Relaxed structures: LaNiCuGa

A uniaxial stress strained LaNiCuGa along [1-100]. Positive strain is tensile. The atoms and the rest of the lattice relaxed, so that the only stress is the imposed one.

LaNiCuGa (R3m), relaxed in HSE03:
{"group": "R3m", "cell": {"a": 4.268, "c": 14.563}, "sites": [["Cu", "3a", 0, 0, 0.802], ["Ga", "3a", 0, 0, 0.5147], ["La", "3a", 0, 0, 0.0002], ["Ni", "3a", 0, 0, 0.1898]]}

LaNiCuGa (R3m), -3% uniaxial strain along [1-100], relaxed in r2SCAN:
{"group": "Cm", "cell": {"a": 7.089, "b": 4.26, "c": 5.468, "beta": 114.97}, "sites": [["Cu", "2a", 0.1973, 0, 0.5909], ["Ga", "2a", 0.4892, 0, 0.4653], ["La", "2a", 0.4963, 0.5, 0.0009], ["Ni", "2a", 0.3105, 0.5, 0.4228]]}

LaNiCuGa (R3m), -3% uniaxial strain along [1-100], relaxed in PBEsol:
{"group": "Cm", "cell": {"a": 7.05, "b": 4.238, "c": 5.381, "beta": 115.44}, "sites": [["Cu", "2a", 0.1985, 0, 0.5948], ["Ga", "2a", 0.4897, 0, 0.4673], ["La", "2a", 0.4961, 0.5, 0.9996], ["Ni", "2a", 0.3089, 0.5, 0.4182]]}

LaNiCuGa (R3m), -3% uniaxial strain along [1-100], relaxed in r2SCAN+rVV10:
{"group": "Cm", "cell": {"a": 7.062, "b": 4.243, "c": 5.437, "beta": 115.05}, "sites": [["Cu", "2a", 0.1977, 0, 0.5924], ["Ga", "2a", 0.4896, 0, 0.4667], ["La", "2a", 0.4964, 0.5, 0.0007], ["Ni", "2a", 0.3096, 0.5, 0.4201]]}

LaNiCuGa (R3m), -3% uniaxial strain along [1-100], relaxed in HSE03:
{"group": "Cm", "cell": {"a": 7.171, "b": 4.326, "c": 5.432, "beta": 115.73}, "sites": [["Cu", "2a", 0.1998, 0, 0.5951], ["Ga", "2a", 0.4856, 0, 0.4543], ["La", "2a", 0.4949, 0.5, 0.0004], ["Ni", "2a", 0.3129, 0.5, 0.4301]]}

LaNiCuGa (R3m), -3% uniaxial strain along [1-100], relaxed in HSE06:
{"group": "Cm", "cell": {"a": 7.172, "b": 4.329, "c": 5.42, "beta": 115.74}, "sites": [["Cu", "2a", 0.1999, 0, 0.595], ["Ga", "2a", 0.4852, 0, 0.4528], ["La", "2a", 0.4946, 0.5, 0.0005], ["Ni", "2a", 0.3136, 0.5, 0.4316]]}

LaNiCuGa (R3m), -1.5% uniaxial strain along [1-100], relaxed in r2SCAN:
{"group": "Cm", "cell": {"a": 7.199, "b": 4.241, "c": 5.471, "beta": 115.73}, "sites": [["Cu", "2a", 0.1969, 0, 0.5898], ["Ga", "2a", 0.4885, 0, 0.4646], ["La", "2a", 0.4982, 0.5, 0.0003], ["Ni", "2a", 0.3098, 0.5, 0.4252]]}

LaNiCuGa (R3m), -1.5% uniaxial strain along [1-100], relaxed in PBEsol:
{"group": "Cm", "cell": {"a": 7.159, "b": 4.218, "c": 5.382, "beta": 116.12}, "sites": [["Cu", "2a", 0.1981, 0, 0.5937], ["Ga", "2a", 0.4894, 0, 0.4675], ["La", "2a", 0.4979, 0.5, 0.9989], ["Ni", "2a", 0.3079, 0.5, 0.4198]]}

LaNiCuGa (R3m), -1.5% uniaxial strain along [1-100], relaxed in r2SCAN+rVV10:
{"group": "Cm", "cell": {"a": 7.172, "b": 4.224, "c": 5.439, "beta": 115.8}, "sites": [["Cu", "2a", 0.1973, 0, 0.5914], ["Ga", "2a", 0.489, 0, 0.4659], ["La", "2a", 0.4982, 0.5, 0.0001], ["Ni", "2a", 0.3089, 0.5, 0.4225]]}

LaNiCuGa (R3m), -1.5% uniaxial strain along [1-100], relaxed in HSE03:
{"group": "Cm", "cell": {"a": 7.282, "b": 4.299, "c": 5.435, "beta": 116.29}, "sites": [["Cu", "2a", 0.1987, 0, 0.5942], ["Ga", "2a", 0.4856, 0, 0.4555], ["La", "2a", 0.4974, 0.5, 0.9998], ["Ni", "2a", 0.3115, 0.5, 0.4303]]}

LaNiCuGa (R3m), -1.5% uniaxial strain along [1-100], relaxed in HSE06:
{"group": "Cm", "cell": {"a": 7.283, "b": 4.301, "c": 5.425, "beta": 116.33}, "sites": [["Cu", "2a", 0.1988, 0, 0.5942], ["Ga", "2a", 0.4852, 0, 0.4543], ["La", "2a", 0.4973, 0.5, 0], ["Ni", "2a", 0.3119, 0.5, 0.4314]]}

LaNiCuGa (R3m), +1.5% uniaxial strain along [1-100], relaxed in r2SCAN:
{"group": "Cm", "cell": {"a": 7.418, "b": 4.197, "c": 5.484, "beta": 117.09}, "sites": [["Cu", "2a", 0.3039, 0.5, 0.4105], ["Ga", "2a", 0.0127, 0.5, 0.5374], ["La", "2a", 0.4984, 0.5, 0.0006], ["Ni", "2a", 0.1917, 0, 0.5715]]}

LaNiCuGa (R3m), +1.5% uniaxial strain along [1-100], relaxed in PBEsol:
{"group": "Cm", "cell": {"a": 7.377, "b": 4.173, "c": 5.391, "beta": 117.36}, "sites": [["Cu", "2a", 0.3024, 0.5, 0.4064], ["Ga", "2a", 0.0115, 0.5, 0.5338], ["La", "2a", 0.4989, 0.5, 0.0018], ["Ni", "2a", 0.1939, 0, 0.5781]]}

LaNiCuGa (R3m), +1.5% uniaxial strain along [1-100], relaxed in r2SCAN+rVV10:
{"group": "Cm", "cell": {"a": 7.39, "b": 4.181, "c": 5.449, "beta": 117.15}, "sites": [["Cu", "2a", 0.3033, 0.5, 0.4088], ["Ga", "2a", 0.0123, 0.5, 0.5361], ["La", "2a", 0.4985, 0.5, 0.0007], ["Ni", "2a", 0.1926, 0, 0.5744]]}

LaNiCuGa (R3m), +1.5% uniaxial strain along [1-100], relaxed in HSE03:
{"group": "Cm", "cell": {"a": 7.503, "b": 4.238, "c": 5.456, "beta": 117.56}, "sites": [["Cu", "2a", 0.3025, 0.5, 0.4056], ["Ga", "2a", 0.0151, 0.5, 0.5442], ["La", "2a", 0.4981, 0.5, 0.0009], ["Ni", "2a", 0.191, 0, 0.5695]]}

LaNiCuGa (R3m), +1.5% uniaxial strain along [1-100], relaxed in HSE06:
{"group": "Cm", "cell": {"a": 7.504, "b": 4.236, "c": 5.449, "beta": 117.64}, "sites": [["Cu", "2a", 0.3026, 0.5, 0.4055], ["Ga", "2a", 0.0154, 0.5, 0.5451], ["La", "2a", 0.4979, 0.5, 0.0007], ["Ni", "2a", 0.1908, 0, 0.5687]]}

LaNiCuGa (R3m), +3% uniaxial strain along [1-100], relaxed in r2SCAN:
{"group": "Cm", "cell": {"a": 7.528, "b": 4.174, "c": 5.494, "beta": 117.75}, "sites": [["Cu", "2a", 0.3042, 0.5, 0.41], ["Ga", "2a", 0.0135, 0.5, 0.5392], ["La", "2a", 0.4968, 0.5, 0.001], ["Ni", "2a", 0.1921, 0, 0.5699]]}

LaNiCuGa (R3m), +3% uniaxial strain along [1-100], relaxed in PBEsol:
{"group": "Cm", "cell": {"a": 7.486, "b": 4.15, "c": 5.4, "beta": 118.0}, "sites": [["Cu", "2a", 0.3025, 0.5, 0.4057], ["Ga", "2a", 0.0122, 0.5, 0.5353], ["La", "2a", 0.4974, 0.5, 0.002], ["Ni", "2a", 0.1946, 0, 0.5771]]}

LaNiCuGa (R3m), +3% uniaxial strain along [1-100], relaxed in r2SCAN+rVV10:
{"group": "Cm", "cell": {"a": 7.499, "b": 4.158, "c": 5.458, "beta": 117.81}, "sites": [["Cu", "2a", 0.3036, 0.5, 0.4082], ["Ga", "2a", 0.0131, 0.5, 0.5379], ["La", "2a", 0.4969, 0.5, 0.001], ["Ni", "2a", 0.1932, 0, 0.573]]}

LaNiCuGa (R3m), +3% uniaxial strain along [1-100], relaxed in HSE03:
{"group": "Cm", "cell": {"a": 7.614, "b": 4.21, "c": 5.466, "beta": 118.2}, "sites": [["Cu", "2a", 0.3029, 0.5, 0.4046], ["Ga", "2a", 0.0157, 0.5, 0.5452], ["La", "2a", 0.4963, 0.5, 0.0011], ["Ni", "2a", 0.1919, 0, 0.5692]]}

LaNiCuGa (R3m), +3% uniaxial strain along [1-100], relaxed in HSE06:
{"group": "Cm", "cell": {"a": 7.615, "b": 4.208, "c": 5.461, "beta": 118.3}, "sites": [["Cu", "2a", 0.303, 0.5, 0.4045], ["Ga", "2a", 0.0161, 0.5, 0.5465], ["La", "2a", 0.496, 0.5, 0.0009], ["Ni", "2a", 0.1916, 0, 0.5682]]}

LaNiCuGa (R3m), +3% uniaxial strain along [1-100], other dimensions held, relaxed in r2SCAN:
{"group": "Cm", "cell": {"a": 7.528, "b": 4.22, "c": 5.509, "beta": 117.1}, "sites": [["Cu", "2a", 0.3051, 0.5, 0.4129], ["Ga", "2a", 0.0135, 0.5, 0.5392], ["La", "2a", 0.4977, 0.5, 0.0013], ["Ni", "2a", 0.1904, 0, 0.5667]]}

LaNiCuGa (R3m), +3% uniaxial strain along [1-100], other dimensions held, relaxed in PBEsol:
{"group": "Cm", "cell": {"a": 7.486, "b": 4.196, "c": 5.418, "beta": 117.42}, "sites": [["Cu", "2a", 0.3035, 0.5, 0.409], ["Ga", "2a", 0.012, 0.5, 0.5351], ["La", "2a", 0.4984, 0.5, 0.0024], ["Ni", "2a", 0.1928, 0, 0.5736]]}

LaNiCuGa (R3m), +3% uniaxial strain along [1-100], other dimensions held, relaxed in r2SCAN+rVV10:
{"group": "Cm", "cell": {"a": 7.499, "b": 4.204, "c": 5.476, "beta": 117.16}, "sites": [["Cu", "2a", 0.3044, 0.5, 0.4112], ["Ga", "2a", 0.013, 0.5, 0.5379], ["La", "2a", 0.4978, 0.5, 0.0013], ["Ni", "2a", 0.1915, 0, 0.5697]]}

LaNiCuGa (R3m), +3% uniaxial strain along [1-100], other dimensions held, relaxed in HSE03:
{"group": "Cm", "cell": {"a": 7.614, "b": 4.268, "c": 5.478, "beta": 117.6}, "sites": [["Cu", "2a", 0.3035, 0.5, 0.4075], ["Ga", "2a", 0.0155, 0.5, 0.5451], ["La", "2a", 0.4976, 0.5, 0.0015], ["Ni", "2a", 0.1901, 0, 0.566]]}

LaNiCuGa (R3m), +3% uniaxial strain along [1-100], other dimensions held, relaxed in HSE06:
{"group": "Cm", "cell": {"a": 7.615, "b": 4.269, "c": 5.469, "beta": 117.65}, "sites": [["Cu", "2a", 0.3036, 0.5, 0.4074], ["Ga", "2a", 0.0159, 0.5, 0.5463], ["La", "2a", 0.4974, 0.5, 0.0013], ["Ni", "2a", 0.1898, 0, 0.5651]]}
